Computed properties of MgZn4S3Te2 (R3m)

The starting structure is that of ZnS (R3m), with 2/5 of the S replaced by Te and 1/5 of the Zn replaced by Mg in one ordered arrangement.

Our DFT code relaxed the cell in r2SCAN, with our DFT code's soft PAW datasets, plane waves to 500 eV, Gaussian smearing of 0.1 eV. A copy was also relaxed with the hybrid HSE06 (our DFT code) and PBEsol (our DFT code).

Computing times, on virtual CPUs of a shared AMD EPYC server
Method | k-points | One run
r2SCAN (our DFT code) | 9×9×9 | 3.9 min on 1 CPU
PBEsol (our DFT code) | 9×9×9 | 2.6 min on 1 CPU
r2SCAN+SOC (our DFT code) | 9×9×9 | 2.7 min on 4 CPUs
mTASK (VASP) | 9×9×9 | not given
HSE06 (our DFT code) | 9×9×9 | 79 s on 16 CPUs
HSEsol (our DFT code) | 9×9×9 | 98 s on 16 CPUs
One run is the wall time to compute the 10-atom cell from scratch, at fixed geometry with those k-points, plus any analysis of its bands, orbitals and charges, which differs between methods.

Spin-orbit coupling is left out of the properties listed below, though the crystal holds Te. The formation energy's elemental references include the S8 molecule.

{"space_group": "R3m (No. 160, hexagonal axes)", "abc_angstrom": [4.042, 4.042, 50.407], "angles": [90, 90, 120], "sites": [["Mg", "3a", 0, 0, 0.8676], ["S", "3a", 0, 0, 0.3237], ["S", "3a", 0, 0, 0.7763], ["S", "3a", 0, 0, 0.05], ["Zn", "3a", 0, 0, 0.2777], ["Zn", "3a", 0, 0, 0.4564], ["Zn", "3a", 0, 0, 0.73], ["Zn", "3a", 0, 0, 0.0037], ["Te", "3a", 0, 0, 0.9227], ["Te", "3a", 0, 0, 0.5086]]}

Property | r2SCAN | HSE06 | PBEsol
Band gap (eV) | 0.84 | 1.27 | 0.22
Formation energy (eV/atom) | −0.813 | −0.816 | −0.641
Volume per atom (Å³) | 23.77 | 24.10 | 23.28
Harmonic-mean electron mass (m_e) | 0.184 | 0.187 | n/a

In r2SCAN the gap is direct; the valence edge is mainly Te p; the conduction edge is mainly Zn s and S s. mTASK in the program VASP disagrees on the band gap, giving 2.00 eV.

At 0 K, r2SCAN finds no imaginary vibration at the zone centre.